Relaxed structures: In16MgSe15

A second Mg atom was put on Se sites at different distances from the first, in Mg-doped InSe. All runs used one cell of 32 atoms, in which the atoms and the lattice relaxed.

In16MgSe15 (P3m1), relaxed in r2SCAN+rVV10:
{"group": "P3m1", "cell": {"a": 8.047, "c": 16.496}, "sites": [["In", "1a", 0, 0, 0.0737], ["In", "1a", 0, 0, 0.9066], ["In", "1c", "2/3", "1/3", 0.416], ["In", "1c", "2/3", "1/3", 0.5844], ["In", "3d", 0.0035, 0.5017, 0.0935], ["In", "3d", 0.1512, 0.3023, 0.4108], ["In", "3d", 0.1654, 0.3307, 0.5809], ["In", "3d", 0.5007, 0.0014, 0.9233], ["Mg", "1a", 0, 0, 0.2807], ["Se", "1a", 0, 0, 0.6619], ["Se", "1b", "1/3", "2/3", 0.1703], ["Se", "1b", "1/3", "2/3", 0.8484], ["Se", "3d", 0.0021, 0.501, 0.3421], ["Se", "3d", 0.0023, 0.5012, 0.6592], ["Se", "3d", 0.3159, 0.1579, 0.1669], ["Se", "3d", 0.343, 0.1715, 0.8428]]}

In16MgSe15 (P3m1), relaxed in rVV10:
{"group": "P3m1", "cell": {"a": 8.245, "c": 16.512}, "sites": [["In", "1a", 0, 0, 0.0716], ["In", "1a", 0, 0, 0.9015], ["In", "1c", "2/3", "1/3", 0.4161], ["In", "1c", "2/3", "1/3", 0.5877], ["In", "3d", 0.0043, 0.5022, 0.0941], ["In", "3d", 0.1523, 0.3046, 0.4105], ["In", "3d", 0.1656, 0.3313, 0.5839], ["In", "3d", 0.5008, 0.0016, 0.9208], ["Mg", "1a", 0, 0, 0.2807], ["Se", "1a", 0, 0, 0.6657], ["Se", "1b", "1/3", "2/3", 0.1724], ["Se", "1b", "1/3", "2/3", 0.8452], ["Se", "3d", 0.001, 0.5005, 0.3407], ["Se", "3d", 0.0023, 0.5012, 0.6634], ["Se", "3d", 0.3152, 0.1576, 0.1675], ["Se", "3d", 0.3441, 0.172, 0.8388]]}

In8MgSe7 (Cm), close pair, relaxed in r2SCAN+rVV10:
{"group": "Cm", "cell": {"a": 13.842, "b": 7.992, "c": 16.629, "beta": 97.76}, "sites": [["In", "2a", 0.1941, 0.5, 0.4013], ["In", "2a", 0.1964, 0, 0.6001], ["In", "2a", 0.1967, 0, 0.4284], ["In", "2a", 0.2208, 0.5, 0.5677], ["In", "2a", 0.4147, 0.5, 0.9098], ["In", "2a", 0.4411, 0, 0.9067], ["In", "2a", 0.4663, 0.5, 0.0797], ["In", "2a", 0.4697, 0, 0.0783], ["In", "4b", 0.2055, 0.2931, 0.9088], ["In", "4b", 0.2216, 0.2574, 0.0786], ["In", "4b", 0.4489, 0.2519, 0.4271], ["In", "4b", 0.4907, 0.2927, 0.5991], ["Mg", "2a", 0.0808, 0, 0.7413], ["Mg", "2a", 0.2526, 0.5, 0.759], ["Se", "2a", 0.0108, 0.5, 0.3422], ["Se", "2a", 0.0187, 0, 0.3456], ["Se", "2a", 0.0764, 0.5, 0.6615], ["Se", "2a", 0.2548, 0, 0.8393], ["Se", "2a", 0.3151, 0, 0.1527], ["Se", "2a", 0.317, 0.5, 0.1638], ["Se", "4b", 0.0179, 0.2368, 0.8393], ["Se", "4b", 0.0653, 0.2515, 0.1545], ["Se", "4b", 0.271, 0.2383, 0.3428], ["Se", "4b", 0.3161, 0.2603, 0.6612]]}

In8MgSe7 (Cm), close pair, relaxed in rVV10:
{"group": "Cm", "cell": {"a": 14.194, "b": 8.2, "c": 16.694, "beta": 97.92}, "sites": [["In", "2a", 0.0289, 0.5, 0.9156], ["In", "2a", 0.0328, 0, 0.9169], ["In", "2a", 0.0577, 0.5, 0.0911], ["In", "2a", 0.0836, 0, 0.09], ["In", "2a", 0.2801, 0, 0.4356], ["In", "2a", 0.3029, 0.5, 0.3997], ["In", "2a", 0.304, 0.5, 0.575], ["In", "2a", 0.3072, 0, 0.6049], ["In", "4b", 0.0107, 0.2075, 0.4001], ["In", "4b", 0.0521, 0.2476, 0.5759], ["In", "4b", 0.2774, 0.2426, 0.9182], ["In", "4b", 0.2937, 0.2087, 0.0913], ["Mg", "2a", 0.2492, 0, 0.242], ["Mg", "2a", 0.4181, 0.5, 0.2571], ["Se", "2a", 0.1818, 0, 0.8318], ["Se", "2a", 0.1841, 0.5, 0.8426], ["Se", "2a", 0.2443, 0.5, 0.1617], ["Se", "2a", 0.4235, 0, 0.3388], ["Se", "2a", 0.4824, 0.5, 0.6586], ["Se", "2a", 0.4905, 0, 0.6619], ["Se", "4b", 0.1854, 0.2376, 0.3382], ["Se", "4b", 0.2302, 0.2619, 0.6622], ["Se", "4b", 0.4333, 0.2492, 0.8409], ["Se", "4b", 0.4816, 0.2629, 0.1617]]}

In8MgSe7 (Cm), middle pair, relaxed in r2SCAN+rVV10:
{"group": "Cm", "cell": {"a": 13.967, "b": 7.961, "c": 16.476, "beta": 90.74}, "sites": [["In", "2a", 0.0009, 0.5, 0.9107], ["In", "2a", 0.001, 0, 0.9107], ["In", "2a", 0.0034, 0, 0.0799], ["In", "2a", 0.0034, 0.5, 0.0799], ["In", "2a", 0.1477, 0.5, 0.416], ["In", "2a", 0.148, 0, 0.4161], ["In", "2a", 0.1618, 0.5, 0.5853], ["In", "2a", 0.1618, 0, 0.5854], ["In", "4b", 0.2519, 0.25, 0.1], ["In", "4b", 0.2526, 0.25, 0.9275], ["In", "4b", 0.4164, 0.25, 0.5791], ["In", "4b", 0.4293, 0.2503, 0.4082], ["Mg", "2a", 0.494, 0, 0.2881], ["Mg", "2a", 0.4942, 0.5, 0.288], ["Se", "2a", 0.3297, 0, 0.8453], ["Se", "2a", 0.3297, 0.5, 0.8453], ["Se", "2a", 0.3478, 0.5, 0.1727], ["Se", "2a", 0.3479, 0, 0.1727], ["Se", "2a", 0.4973, 0, 0.6633], ["Se", "2a", 0.4973, 0.5, 0.6633], ["Se", "4b", 0.0801, 0.25, 0.174], ["Se", "4b", 0.09, 0.25, 0.8424], ["Se", "4b", 0.2452, 0.25, 0.348], ["Se", "4b", 0.2515, 0.2501, 0.6594]]}

In8MgSe7 (Cm), middle pair, relaxed in rVV10:
{"group": "Cm", "cell": {"a": 14.306, "b": 8.172, "c": 16.529, "beta": 90.75}, "sites": [["In", "2a", 0.0011, 0.5, 0.0774], ["In", "2a", 0.0011, 0, 0.0774], ["In", "2a", 0.1507, 0, 0.4182], ["In", "2a", 0.1507, 0.5, 0.4182], ["In", "2a", 0.1619, 0, 0.5907], ["In", "2a", 0.1619, 0.5, 0.5907], ["In", "2a", 0.4996, 0.5, 0.9045], ["In", "2a", 0.4996, 0, 0.9045], ["In", "4b", 0.2514, 0.25, 0.9258], ["In", "4b", 0.2523, 0.25, 0.1022], ["In", "4b", 0.4158, 0.25, 0.5805], ["In", "4b", 0.4302, 0.25, 0.4058], ["Mg", "2a", 0.0001, 0.5, 0.2867], ["Mg", "2a", 0.0002, 0, 0.2867], ["Se", "2a", 0.3271, 0.5, 0.8415], ["Se", "2a", 0.3271, 0, 0.8415], ["Se", "2a", 0.348, 0, 0.1754], ["Se", "2a", 0.348, 0.5, 0.1754], ["Se", "2a", 0.4961, 0.5, 0.6668], ["Se", "2a", 0.4961, 0, 0.6668], ["Se", "4b", 0.0789, 0.25, 0.175], ["Se", "4b", 0.0898, 0.25, 0.8375], ["Se", "4b", 0.2451, 0.25, 0.3476], ["Se", "4b", 0.2519, 0.25, 0.6645]]}

In8MgSe7 (P3m1), far pair, relaxed in r2SCAN+rVV10:
{"group": "P3m1", "cell": {"a": 7.994, "c": 16.46}, "sites": [["In", "1a", 0, 0, 0.0673], ["In", "1a", 0, 0, 0.9007], ["In", "1c", "2/3", "1/3", 0.4074], ["In", "1c", "2/3", "1/3", 0.5794], ["In", "3d", 0.0038, 0.5019, 0.9275], ["In", "3d", 0.0584, 0.5292, 0.0996], ["In", "3d", 0.1383, 0.2765, 0.4088], ["In", "3d", 0.1627, 0.3253, 0.5785], ["Mg", "1a", 0, 0, 0.2591], ["Mg", "1b", "1/3", "2/3", 0.2426], ["Se", "1a", 0, 0, 0.6633], ["Se", "1b", "1/3", "2/3", 0.8447], ["Se", "3d", 0.0171, 0.5085, 0.3393], ["Se", "3d", 0.3194, 0.1597, 0.1612], ["Se", "3d", 0.3485, 0.1742, 0.8428], ["Se", "3d", 0.5, 0, 0.6541]]}

In8MgSe7 (P3m1), far pair, relaxed in rVV10:
{"group": "P3m1", "cell": {"a": 8.198, "c": 16.527}, "sites": [["In", "1a", 0, 0, 0.0637], ["In", "1a", 0, 0, 0.8941], ["In", "1c", "2/3", "1/3", 0.41], ["In", "1c", "2/3", "1/3", 0.5859], ["In", "3d", 0.0036, 0.5018, 0.9247], ["In", "3d", 0.057, 0.5285, 0.1004], ["In", "3d", 0.1393, 0.2787, 0.4088], ["In", "3d", 0.163, 0.3261, 0.5816], ["Mg", "1a", 0, 0, 0.2581], ["Mg", "1b", "1/3", "2/3", 0.2441], ["Se", "1a", 0, 0, 0.6667], ["Se", "1b", "1/3", "2/3", 0.8408], ["Se", "3d", 0.001, 0.5005, 0.6589], ["Se", "3d", 0.0162, 0.5081, 0.3382], ["Se", "3d", 0.3167, 0.1584, 0.1615], ["Se", "3d", 0.3492, 0.1746, 0.8382]]}
